Relaxed structures: BaSr2CaTe4

In BaSr2CaTe4, one Te atom in 16 (next to 2 Ba, 1 Ca and 3 Sr) was replaced by Cl or Bi. All runs used one cell of 32 atoms, in which the atoms and the lattice relaxed.

BaSr2CaTe4 (P2/m), relaxed in r2SCAN+rVV10:
{"group": "P2/m", "cell": {"a": 8.187, "b": 4.727, "c": 8.195, "beta": 109.43}, "sites": [["Ba", "1a", 0, 0, 0], ["Ca", "1f", 0, 0.5, 0.5], ["Sr", "1e", 0.5, 0.5, 0], ["Sr", "1g", 0.5, 0, 0.5], ["Te", "2m", 0.2461, 0, 0.7374], ["Te", "2n", 0.2547, 0.5, 0.2632]]}

Cl substituting for Te (next to 2 Ba, 1 Ca and 3 Sr) in BaSr2CaTe4 (P2/m), 1 in 16, relaxed in r2SCAN:
32
Lattice="5.4628 0 7.7105 -8.2285 9.4219 0.0248 -8.2285 -9.4219 0.0248" pbc="T T T"
Ba -8.204 -9.373 0.049
Ba -8.204 -4.76 0.049
Ba -8.226 -0.021 0.034
Sr -4.133 2.355 0.015
Ba -8.226 4.732 0.034
Cl -6.608 -7.066 1.909
Te -2.772 -4.718 2.024
Te -11.001 0.007 2.049
Te -6.854 -2.394 2.053
Te -2.73 0.031 2.055
Te -6.855 2.355 2.061
Te -2.73 4.68 2.055
Te -6.854 7.105 2.053
Sr -5.492 -9.396 3.859
Sr -5.492 -4.737 3.859
Ca -1.396 -2.364 3.873
Ca -9.624 -2.347 3.898
Sr -5.504 -0.026 3.889
Ca -9.595 2.355 3.875
Sr -5.504 4.737 3.889
Ca -1.625 2.355 4.018
Te -0.026 0.046 5.639
Te -4.143 -7.066 5.694
Te -8.254 -4.757 5.663
Te -4.13 -2.413 5.722
Te -8.247 0.006 5.743
Te -8.247 4.705 5.743
Te -4.13 7.124 5.722
Te -4.2 2.355 5.752
Sr -6.874 -2.377 7.735
Sr 1.355 -2.333 7.71
Sr -6.845 2.355 7.726

Cl substituting for Te (next to 2 Ba, 1 Ca and 3 Sr) in BaSr2CaTe4 (P2/m), 1 in 16, relaxed in PBEsol:
32
Lattice="5.3821 0 7.5915 -8.1046 9.2789 0.0227 -8.1046 -9.2789 0.0227" pbc="T T T"
Ba -8.103 -0.022 0.03
Sr -4.072 2.32 0.016
Ba -8.103 4.662 0.03
Ba -8.078 -9.225 0.052
Ba -8.078 -4.694 0.052
Cl -6.524 -6.959 1.886
Te -2.727 -4.647 1.993
Te -6.753 -2.354 2.019
Te -10.831 0.007 2.015
Te -2.688 0.027 2.023
Te -6.755 2.32 2.029
Te -2.688 4.613 2.023
Te -6.753 6.994 2.019
Sr -5.415 -9.243 3.79
Sr -5.415 -4.676 3.79
Ca -9.478 -2.309 3.835
Ca -1.374 -2.331 3.813
Sr -5.417 -0.028 3.83
Ca -9.451 2.32 3.813
Sr -5.417 4.667 3.83
Ca -1.582 2.32 3.943
Te -4.077 -6.959 5.606
Te -8.131 -4.68 5.576
Te -4.062 -2.388 5.631
Te -0.027 0.041 5.553
Te -4.062 7.027 5.631
Te -8.122 0.005 5.651
Te -4.132 2.32 5.663
Te -8.122 4.634 5.651
Sr -6.768 -2.343 7.613
Sr 1.336 -2.297 7.59
Sr -6.746 2.32 7.608

Cl substituting for Te (next to 2 Ba, 1 Ca and 3 Sr) in BaSr2CaTe4 (P2/m), 1 in 16, relaxed in r2SCAN+rVV10:
32
Lattice="5.4279 0 7.6668 -8.1748 9.3628 0.0239 -8.1748 -9.3628 0.0239" pbc="T T T"
Ba -8.174 -0.022 0.03
Sr -4.107 2.341 0.015
Ba -8.174 4.704 0.03
Ba -8.148 -9.306 0.054
Ba -8.148 -4.738 0.054
Cl -6.588 -7.022 1.918
Te -2.755 -4.693 2.014
Te -6.81 -2.378 2.041
Te -10.93 0.012 2.038
Te -2.712 0.028 2.043
Te -6.812 2.341 2.05
Te -2.712 4.654 2.043
Te -6.81 7.059 2.041
Sr -5.462 -9.329 3.831
Sr -5.462 -4.716 3.831
Ca -1.386 -2.352 3.851
Ca -9.561 -2.329 3.875
Sr -5.465 -0.028 3.868
Ca -9.532 2.341 3.853
Sr -5.465 4.709 3.868
Ca -1.594 2.341 3.982
Te -8.199 -4.724 5.632
Te -0.025 0.042 5.608
Te -4.117 -7.022 5.66
Te -4.099 -2.407 5.684
Te -8.191 0.006 5.71
Te -4.167 2.341 5.715
Te -8.191 4.675 5.71
Te -4.099 7.088 5.684
Sr -6.827 -2.364 7.69
Sr 1.348 -2.318 7.666
Sr -6.802 2.341 7.682

Bi substituting for Te (next to 2 Ba, 1 Ca and 3 Sr) in BaSr2CaTe4 (P2/m), 1 in 16, spin-polarized, relaxed in r2SCAN:
32
Lattice="5.5381 0 7.8378 -8.2688 9.4639 -0.0266 -8.2688 -9.4639 -0.0266" pbc="T T T"
Sr -4.142 -2.384 -0.009
Sr -12.41 -2.348 -0.036
Ba -8.257 -0.003 -0.015
Sr -4.131 2.366 -0.014
Ba -8.257 4.735 -0.015
Bi -6.924 -7.098 2.034
Te -2.74 -4.728 2.048
Te -6.878 -2.418 2.039
Te -11.008 -0.004 2.022
Te -2.768 -0.016 2.034
Te -6.876 2.366 2.035
Te -2.768 4.748 2.034
Te -6.878 7.15 2.039
Sr -5.457 -4.727 3.944
Ca -9.626 -2.382 3.873
Ca -1.358 -2.35 3.899
Sr -5.504 -0.004 3.884
Ca -9.63 2.366 3.878
Ca -1.407 2.366 3.918
Sr -5.504 4.736 3.884
Sr -5.457 9.458 3.944
Te -8.25 -0.011 5.722
Te -8.25 4.743 5.722
Te -4.11 -7.098 5.753
Te -8.243 -4.724 5.75
Te -4.117 -2.345 5.752
Te 0.026 -0.008 5.777
Te -4.121 2.366 5.755
Te -4.117 7.077 5.752
Ba -2.757 -4.724 7.769
Sr -6.852 2.366 7.776
Ba -2.757 9.456 7.769

Bi substituting for Te (next to 2 Ba, 1 Ca and 3 Sr) in BaSr2CaTe4 (P2/m), 1 in 16, spin-polarized, relaxed in PBEsol:
32
Lattice="5.4097 0 7.6504 -8.1213 9.388 0.0053 -8.1213 -9.388 0.0053" pbc="T T T"
Sr -4.068 -2.36 0.008
Sr -12.189 -2.334 0.014
Ba -8.115 0.008 0.009
Ba -8.115 4.686 0.009
Bi -6.792 -7.041 2.028
Te -2.695 -4.687 2.019
Te -6.77 -2.348 2.019
Te -10.816 -0.007 2.024
Te -2.722 -0.013 2.006
Te -6.765 2.347 2.018
Te -2.722 4.707 2.006
Te -6.77 7.042 2.019
Sr -5.398 -4.658 3.847
Ca -9.468 -2.355 3.828
Ca -1.347 -2.339 3.823
Sr -5.42 0.005 3.825
Ca -9.476 2.347 3.835
Ca -1.381 2.347 3.833
Sr -5.42 4.689 3.825
Sr -5.398 9.352 3.847
Te -4.067 -7.041 5.633
Te -4.061 -2.33 5.646
Te -8.126 -0.008 5.636
Te -4.066 2.347 5.644
Te -8.126 4.702 5.636
Te -4.061 7.024 5.646
Te -8.119 -4.684 5.657
Te 0.002 -0.01 5.652
Ba -2.722 -4.671 7.64
Sr 1.356 2.347 7.649
Ba -2.722 9.365 7.64
Sr -6.768 2.347 7.653

Bi substituting for Te (next to 2 Ba, 1 Ca and 3 Sr) in BaSr2CaTe4 (P2/m), 1 in 16, spin-polarized, relaxed in r2SCAN+rVV10:
32
Lattice="5.5067 0 7.7921 -8.221 9.4051 -0.027 -8.221 -9.4051 -0.027" pbc="T T T"
Sr -4.117 -2.368 -0.011
Sr -12.338 -2.334 -0.038
Ba -8.209 -0.003 -0.015
Ba -8.209 4.706 -0.015
Bi -6.882 -7.054 2.019
Te -2.724 -4.699 2.036
Te -6.838 -2.402 2.027
Te -10.945 -0.003 2.009
Te -2.751 -0.016 2.022
Te -6.836 2.351 2.024
Te -2.751 4.718 2.022
Te -6.838 7.104 2.027
Sr -5.428 -4.699 3.918
Ca -9.572 -2.366 3.85
Ca -1.351 -2.337 3.877
Sr -13.649 -0.003 3.891
Sr -5.473 -0.004 3.861
Ca -9.575 2.351 3.856
Ca -1.4 2.351 3.896
Sr -5.473 4.707 3.861
Te -4.086 -7.054 5.719
Te -8.195 -4.695 5.715
Te -4.093 -2.331 5.716
Te -8.202 -0.01 5.689
Te 0.026 -0.008 5.742
Te -4.093 2.351 5.717
Te -8.202 4.712 5.689
Te -4.093 7.033 5.716
Ba -2.74 -4.694 7.726
Sr -6.811 2.351 7.731
Ba -2.74 9.397 7.726
Sr 1.401 2.351 7.777
